Magnetic moments of TbNi2Al10 (Cmcm)

The starting structure is that of LuOs2Al10 (Cmcm), with Lu replaced by Tb, and Os replaced by Ni.

Method
VASP relaxed the atoms and the lattice in PBE, with PBE PAW potentials (Al, Ni_pv, Tb_3), a 520 eV cutoff, Gaussian smearing of 0.1 eV and 4×4×3 k-points along the computed cell's own vectors. The spins are collinear and spin–orbit coupling is left out, so no moment has an orbital part. An atom's moment is the part within a sphere round it, so the atoms' moments needn't add up to the cell's.

Computing times, on virtual CPUs of a shared Intel Xeon server
Method | k-points | Work | Runs | Total CPU time
PBE (VASP) | 4×4×3 | 1 cell of 26 atoms, relaxed | 5 | 2.3 h
A total includes any relaxation, mostly from another method's geometry, and further runs for band edges, spin states, other properties or references, whose cells and meshes can differ.

The 4f electrons of Tb are frozen in the core, as in Tb³⁺, so no computed moment includes theirs. By Hund's rules the free ion has 9 μB, from spin and orbit together, and a crystal's field can lower that. The PBE formation energy is against the pure elements, each relaxed by the same method, and has no fitted corrections. In a test on known compounds, such values lay typically 0.05 eV per atom from measured enthalpies, and over 0.18 in one case of ten. It doesn't show whether the crystal is stable against other compounds.

Results
Net spin moment of the 26-atom cell, without the 4f electrons of Tb: PBE gives 0.00 μB
Formation energy: PBE gives −0.334 eV/atom
Volume: PBE gives 15.92 Å³ per atom

In PBE the state given has no atom with a moment of 0.1 μB or more, and no gap or one of under 0.1 eV. Its spins started with sizes of 1.5 μB on Ni. The crystal was first relaxed from a start with parallel spins, and two other patterns of signs were then tried at that geometry. Both ended with much the same moments as the first. An order that wasn't tried may lie lower. The relaxation kept the symmetry of the atoms and their starting spins. Any distortions of under 0.02 Å were then averaged out.

Structure
The crystal is orthorhombic (Cmcm). Its 26-atom cell in fractional coordinates:
a, b, c = 6.736, 6.736, 9.197 Å; α, β, γ = 90°, 90°, 97.37°
Al 0.5247 0.7705 0.75
Al 0.7705 0.5247 0.25
Al 0.4753 0.2295 0.25
Al 0.2295 0.4753 0.75
Al 0.6205 0.3795 0.9439
Al 0.3795 0.6205 0.0561
Al 0.6205 0.3795 0.5561
Al 0.3795 0.6205 0.4439
Al 0.4036 0.133 0.75
Al 0.133 0.4036 0.25
Al 0.5964 0.867 0.25
Al 0.867 0.5964 0.75
Al 0.8421 0.1579 0.4006
Al 0.1579 0.8421 0.5994
Al 0.8421 0.1579 0.0994
Al 0.1579 0.8421 0.9006
Al 0.7781 0.7781 0
Al 0.7781 0.7781 0.5
Al 0.2219 0.2219 0
Al 0.2219 0.2219 0.5
Ni 0.5 0 0
Ni 0 0.5 0
Ni 0.5 0 0.5
Ni 0 0.5 0.5
Tb 0.8776 0.1224 0.75
Tb 0.1224 0.8776 0.25

Spin moments in μB, without the 4f electrons of Tb, in the same order of atoms:
PBE: 0.00 0.00 0.00 0.00 0.00 0.00 0.00 0.00 0.00 0.00 0.00 0.00 0.00 0.00 0.00 0.00 0.00 0.00 0.00 0.00 0.00 0.00 0.00 0.00 0.00 0.00